Relaxed structures: Ta4N5

One point defect at a time was put into Ta4N5: N vacancy (5-fold site); Ta vacancy; N interstitial. The perfect cell has 36 atoms. Its lattice was held, and the atoms relaxed.

A neutral N vacancy (5-fold site) in Ta4N5 (I4/m), 36-atom cell, relaxed in r2SCAN:
35
Lattice="6.8605 0 -4.2691 0 -6.8605 4.2691 0 -6.8605 -4.2691" pbc="T T T"
Ta 4.916 -7.583 -6.416
Ta 6.157 -4.95 -6.418
N 6.204 -11.582 -4.269
N 3.449 -10.299 -4.269
Ta 5.395 -9.534 -4.269
Ta 2.732 -8.327 -4.269
N 4.765 -7.486 -4.269
Ta 4.011 -5.474 -4.269
N 6.141 -4.732 -4.269
Ta 5.348 -2.727 -4.269
N 1.305 -10.913 -2.167
Ta 0.738 -8.805 -2.153
N 0.018 -6.863 -2.155
Ta 1.96 -6.127 -2.168
N 4.076 -12.411 -2.145
N 5.56 -9.671 -2.134
N 2.813 -8.194 -2.131
Ta 4.916 -7.583 -2.122
N 4.076 -5.55 -2.124
Ta 6.157 -4.95 -2.121
N 1.305 -4.053 -2.102
N 5.56 -2.811 -2.135
N 2.813 -1.334 -2.138
Ta 1.47 -10.984 0
N 3.429 -10.286 0
N 0.635 -8.933 0
Ta 2.68 -8.305 0
N 4.743 -7.501 0
N 2.141 -6.203 0
Ta 4.158 -5.388 0
Ta 1.509 -4.126 0
N 0.631 -2.128 0
Ta 0.738 -8.805 2.153
N 0.018 -6.863 2.155
Ta 1.96 -6.127 2.168

A neutral N vacancy (5-fold site) in Ta4N5 (I4/m), 36-atom cell, relaxed in PBEsol:
35
Lattice="6.8209 0 -4.2591 0 -6.8209 4.2591 0 -6.8209 -4.2591" pbc="T T T"
Ta 4.879 -7.536 -6.397
Ta 6.121 -4.908 -6.389
N 6.175 -11.541 -4.259
N 3.42 -10.23 -4.259
Ta 5.373 -9.486 -4.259
Ta 2.719 -8.282 -4.259
N 4.748 -7.445 -4.259
Ta 4.025 -5.424 -4.259
N 6.12 -4.723 -4.259
Ta 5.331 -2.704 -4.259
N 4.046 -12.32 -2.138
N 1.32 -10.863 -2.148
N 5.51 -9.616 -2.13
Ta 0.733 -8.777 -2.138
N 2.795 -8.156 -2.133
Ta 4.879 -7.536 -2.121
N 0.017 -6.827 -2.143
Ta 1.952 -6.094 -2.106
N 4.046 -5.499 -2.121
Ta 6.121 -4.908 -2.129
N 1.32 -4.042 -2.111
N 5.51 -2.795 -2.129
N 2.795 -1.335 -2.126
Ta 1.436 -10.908 0
N 3.403 -10.234 0
N 0.636 -8.87 0
Ta 2.679 -8.263 0
N 4.729 -7.45 0
N 2.105 -6.179 0
Ta 4.131 -5.352 0
Ta 1.466 -4.096 0
N 0.63 -2.083 0
Ta 0.733 -8.777 2.138
N 0.017 -6.827 2.143
Ta 1.952 -6.094 2.106

A neutral Ta vacancy in Ta4N5 (I4/m), 36-atom cell, relaxed in r2SCAN:
35
Lattice="6.8605 0 -4.2691 0 -6.8605 4.2691 0 -6.8605 -4.2691" pbc="T T T"
Ta 6.086 -4.947 -6.388
Ta 4.921 -7.59 -6.278
N 6.232 -11.678 -4.269
N 3.442 -10.24 -4.269
Ta 5.39 -9.671 -4.269
Ta 2.697 -8.205 -4.269
N 4.779 -7.566 -4.269
N 2.096 -6.187 -4.269
N 6.246 -4.658 -4.269
Ta 5.204 -2.866 -4.269
Ta 4.921 -7.59 -2.26
N 4.118 -12.465 -2.152
Ta 0.702 -8.766 -2.174
Ta 2.092 -6.108 -2.161
Ta 6.086 -4.947 -2.15
N 5.55 -2.804 -2.174
N 1.315 -10.923 -2.137
N 5.55 -9.665 -2.095
N 2.797 -8.175 -2.132
N 0.013 -6.843 -2.127
N 4.118 -5.604 -2.117
N 1.315 -4.063 -2.132
N 2.797 -1.314 -2.137
Ta 1.537 -11.072 0
N 3.336 -10.172 0
N 0.683 -9.035 0
Ta 2.632 -8.142 0
N 4.696 -7.625 0
N 2.018 -6.18 0
Ta 4.117 -5.373 0
Ta 1.528 -4.153 0
N 0.661 -2.116 0
N 0.013 -6.843 2.127
Ta 0.702 -8.766 2.174
Ta 2.092 -6.108 2.161

A neutral Ta vacancy in Ta4N5 (I4/m), 36-atom cell, relaxed in PBEsol:
35
Lattice="6.8209 0 -4.2591 0 -6.8209 4.2591 0 -6.8209 -4.2591" pbc="T T T"
Ta 6.056 -4.899 -6.369
Ta 4.867 -7.543 -6.272
N 6.195 -11.627 -4.259
N 3.428 -10.198 -4.259
Ta 5.372 -9.611 -4.259
Ta 2.692 -8.175 -4.259
N 4.762 -7.514 -4.259
N 2.078 -6.157 -4.259
N 6.208 -4.645 -4.259
Ta 5.2 -2.826 -4.259
Ta 0.707 -8.728 -2.16
Ta 4.867 -7.543 -2.246
Ta 2.076 -6.08 -2.157
N 5.504 -2.781 -2.159
N 4.09 -12.371 -2.137
N 1.323 -10.855 -2.133
N 5.504 -9.602 -2.1
N 2.784 -8.151 -2.13
N 0.005 -6.809 -2.12
N 4.09 -5.55 -2.122
Ta 6.056 -4.899 -2.149
N 1.323 -4.034 -2.126
N 2.784 -1.33 -2.129
Ta 1.513 -11.005 0
N 3.327 -10.12 0
N 0.668 -8.968 0
Ta 2.624 -8.108 0
N 4.688 -7.549 0
N 2.002 -6.143 0
Ta 4.103 -5.367 0
Ta 1.507 -4.124 0
N 0.642 -2.096 0
N 0.005 -6.809 2.12
Ta 0.707 -8.728 2.16
Ta 2.076 -6.08 2.157

A neutral N interstitial in Ta4N5 (I4/m), 36-atom cell, relaxed in r2SCAN:
{"group": "I4/m", "cell": {"a": 9.702, "c": 8.538}, "sites": [["N", "2a", 0, 0, 0], ["N", "4d", 0, 0.5, 0.25], ["N", "4e", 0, 0, 0.4139], ["N", "8h", 0.1074, 0.7021, 0.5], ["N", "8h", 0.1111, 0.6986, 0], ["N", "16i", 0.1122, 0.2048, 0.2487], ["Ta", "8h", 0.0868, 0.1896, 0.5], ["Ta", "8h", 0.0899, 0.1949, 0], ["Ta", "16i", 0.0879, 0.6943, 0.2486]]}

A neutral N interstitial in Ta4N5 (I4/m), 36-atom cell, relaxed in PBEsol:
{"group": "I4/m", "cell": {"a": 9.646, "c": 8.518}, "sites": [["N", "2a", 0, 0, 0], ["N", "4d", 0, 0.5, 0.25], ["N", "4e", 0, 0, 0.4141], ["N", "8h", 0.1065, 0.7007, 0.5], ["N", "8h", 0.11, 0.6973, 0], ["N", "16i", 0.111, 0.2036, 0.2488], ["Ta", "8h", 0.0877, 0.1902, 0.5], ["Ta", "8h", 0.0908, 0.1953, 0], ["Ta", "16i", 0.0888, 0.6948, 0.2487]]}
